Relaxed structures: Mn5Al

In Mn5Al, every Al atom was replaced by Zn or In. Each began in the structure of Mn5Al, and the atoms and the lattice relaxed within its symmetry.

Mn5Zn (Cmmm), held on the lattice of Mn5Al, spin-polarized, relaxed in PBEsol:
{"group": "Cmmm", "cell": {"a": 3.88, "b": 8.801, "c": 3.885}, "sites": [["Mn", "2a", 0, 0, 0], ["Mn", "4i", 0, 0.3219, 0], ["Mn", "4j", 0, 0.1807, 0.5], ["Zn", "2c", 0, 0.5, 0.5]]}
